Relaxed structures: Rh5Pt

One point defect at a time was put into Rh5Pt: Rh vacancy (next to 2 Pt and 10 Rh); Pt vacancy; Rh-on-Pt antisite. The perfect cell has 36 atoms. Its lattice was held, and the atoms relaxed.

Rh5Pt (P-62m), relaxed in PBEsol:
{"group": "P-62m", "cell": {"a": 4.665, "c": 4.396}, "sites": [["Pt", "1a", 0, 0, 0], ["Rh", "2c", "1/3", "2/3", 0], ["Rh", "3g", 0, 0.3363, 0.5]]}

A neutral Rh vacancy (next to 2 Pt and 10 Rh) in Rh5Pt (P-62m), 36-atom cell, relaxed in r2SCAN:
{"group": "Amm2", "cell": {"a": 8.842, "b": 8.123, "c": 14.069}, "sites": [["Pt", "4c", 0.2435, 0, 0.9983], ["Pt", "4c", 0.2485, 0, 0.3333], ["Pt", "4c", 0.2492, 0, 0.667], ["Rh", "2a", 0, 0, 0.2214], ["Rh", "2a", 0, 0, 0.5543], ["Rh", "2b", 0.5, 0, 0.2213], ["Rh", "2b", 0.5, 0, 0.5545], ["Rh", "2b", 0.5, 0, 0.8885], ["Rh", "4d", 0, 0.1643, 0.7249], ["Rh", "4d", 0, 0.1673, 0.0537], ["Rh", "4d", 0, 0.1747, 0.3896], ["Rh", "4e", 0.5, 0.1671, 0.0558], ["Rh", "4e", 0.5, 0.168, 0.7232], ["Rh", "4e", 0.5, 0.1691, 0.3887], ["Rh", "8f", 0.245, 0.164, 0.8343], ["Rh", "8f", 0.2492, 0.1663, 0.1668], ["Rh", "8f", 0.2493, 0.1676, 0.4996]]}

A neutral Rh vacancy (next to 2 Pt and 10 Rh) in Rh5Pt (P-62m), 36-atom cell, relaxed in PBEsol:
{"group": "Amm2", "cell": {"a": 8.792, "b": 8.081, "c": 13.996}, "sites": [["Pt", "4c", 0.2508, 0, 0.3329], ["Pt", "4c", 0.2511, 0, 0.6667], ["Pt", "4c", 0.2561, 0, 0.0016], ["Rh", "2a", 0, 0, 0.1115], ["Rh", "2a", 0, 0, 0.4454], ["Rh", "2a", 0, 0, 0.7788], ["Rh", "2b", 0.5, 0, 0.4455], ["Rh", "2b", 0.5, 0, 0.7786], ["Rh", "4d", 0, 0.1671, 0.9443], ["Rh", "4d", 0, 0.1679, 0.2768], ["Rh", "4d", 0, 0.1689, 0.6112], ["Rh", "4e", 0.5, 0.1651, 0.2757], ["Rh", "4e", 0.5, 0.1675, 0.9456], ["Rh", "4e", 0.5, 0.1733, 0.6105], ["Rh", "8f", 0.2505, 0.1664, 0.8333], ["Rh", "8f", 0.2509, 0.1676, 0.5004], ["Rh", "8f", 0.2544, 0.1642, 0.1658]]}

A neutral Pt vacancy in Rh5Pt (P-62m), 36-atom cell, relaxed in r2SCAN:
{"group": "P-6m2", "cell": {"a": 8.123, "c": 8.842}, "sites": [["Pt", "1b", 0, 0, 0.5], ["Pt", "1c", "1/3", "2/3", 0], ["Pt", "1d", "1/3", "2/3", 0.5], ["Pt", "1e", "2/3", "1/3", 0], ["Pt", "1f", "2/3", "1/3", 0.5], ["Rh", "6l", 0.0012, 0.3254, 0], ["Rh", "6m", 0.3328, 0.0006, 0.5], ["Rh", "6n", 0.2179, 0.1089, 0.2425], ["Rh", "6n", 0.2206, 0.4413, 0.2488], ["Rh", "6n", 0.555, 0.1101, 0.2481]]}

A neutral Pt vacancy in Rh5Pt (P-62m), 36-atom cell, relaxed in PBEsol:
{"group": "P-6m2", "cell": {"a": 8.081, "c": 8.792}, "sites": [["Pt", "1b", 0, 0, 0.5], ["Pt", "1c", "1/3", "2/3", 0], ["Pt", "1d", "1/3", "2/3", 0.5], ["Pt", "1e", "2/3", "1/3", 0], ["Pt", "1f", "2/3", "1/3", 0.5], ["Rh", "6l", 0.0009, 0.3268, 0], ["Rh", "6m", 0.3327, 0.0005, 0.5], ["Rh", "6n", 0.2183, 0.1092, 0.2435], ["Rh", "6n", 0.2206, 0.4412, 0.2486], ["Rh", "6n", 0.5549, 0.1098, 0.2484]]}

A neutral Rh-on-Pt antisite in Rh5Pt (P-62m), 36-atom cell, relaxed in r2SCAN:
{"group": "P-6m2", "cell": {"a": 8.123, "c": 8.842}, "sites": [["Pt", "1b", 0, 0, 0.5], ["Pt", "1c", "1/3", "2/3", 0], ["Pt", "1d", "1/3", "2/3", 0.5], ["Pt", "1e", "2/3", "1/3", 0], ["Pt", "1f", "2/3", "1/3", 0.5], ["Rh", "1a", 0, 0, 0], ["Rh", "6l", 0, 0.3311, 0], ["Rh", "6m", 0.3332, 0.0002, 0.5], ["Rh", "6n", 0.2212, 0.4423, 0.25], ["Rh", "6n", 0.223, 0.1115, 0.2479], ["Rh", "6n", 0.5544, 0.1089, 0.2495]]}

A neutral Rh-on-Pt antisite in Rh5Pt (P-62m), 36-atom cell, relaxed in PBEsol:
{"group": "P-6m2", "cell": {"a": 8.081, "c": 8.792}, "sites": [["Pt", "1b", 0, 0, 0.5], ["Pt", "1c", "1/3", "2/3", 0], ["Pt", "1d", "1/3", "2/3", 0.5], ["Pt", "1e", "2/3", "1/3", 0], ["Pt", "1f", "2/3", "1/3", 0.5], ["Rh", "1a", 0, 0, 0], ["Rh", "6l", 0, 0.3313, 0], ["Rh", "6m", 0.3332, 0.0002, 0.5], ["Rh", "6n", 0.2212, 0.4424, 0.25], ["Rh", "6n", 0.2229, 0.1115, 0.2481], ["Rh", "6n", 0.5545, 0.109, 0.2496]]}
